Crystal record: VW2Ge3Si3 (Cm)

The starting structure is that of WSi2 (I4/mmm), with 1/3 of the W replaced by V and 1/2 of the Si replaced by Ge in one ordered arrangement.

Method
The geometry is from PBEsol (our DFT code, 420 eV cutoff) under symmetry constraints. Values from the machine-learned potential PET-MAD-S 1.6 follow a separate relaxation.

Computing times, on virtual CPUs of a shared Intel Xeon (Granite Rapids) server
Method | k-points | One run
PBEsol (our DFT code) | 11×11×11 | 2.7 min on 4 CPUs
SCAN (VASP) | 11×11×11 | not given
PET-MAD-S 1.6 | n/a | under 1 s on 1 CPU
One run is the wall time to compute the 9-atom cell from scratch, at fixed geometry with those k-points, plus any analysis of its bands, orbitals and charges, which differs between methods.

The density of states is a broadened average over interpolated bands, and can be 20% or more from the value at the Fermi level itself.

Properties
Property | Method and value
Formation energy (eV/atom) | PBEsol gives −0.274, PET-MAD-S 1.6 gives −0.119
Volume per atom (Å³) | PBEsol gives 13.89, PET-MAD-S 1.6 gives 13.91
Bulk modulus (GPa) | PET-MAD-S 1.6 gives 179
Density of states at E_F (states/eV per atom) | PBEsol gives 0.33

It has no band gap in PBEsol, and the states at the Fermi level are mainly W d and V d.

Stability
At 0 K, PET-MAD-S 1.6 finds no imaginary vibration in a supercell of 18 atoms.

Structure
data_VW2Ge3Si3
_symmetry_space_group_name_H-M 'Cm'
_symmetry_Int_Tables_number 8
_cell_length_a 12.545
_cell_length_b 3.234
_cell_length_c 7.983
_cell_angle_alpha 90
_cell_angle_beta 129.49
_cell_angle_gamma 90
loop_
_atom_site_label
_atom_site_fract_x
_atom_site_fract_y
_atom_site_fract_z
Si1 0.006 0 0.6657
Si2 0.0022 0 0.3455
Si3 0.6633 0 0.9953
V1 0.6635 0 0.6654
Ge1 0.3302 0 0.9954
Ge2 0.3334 0 0.669
Ge3 0.6632 0 0.3313
W1 0.0031 0 0.9995
W2 0.3352 0 0.3328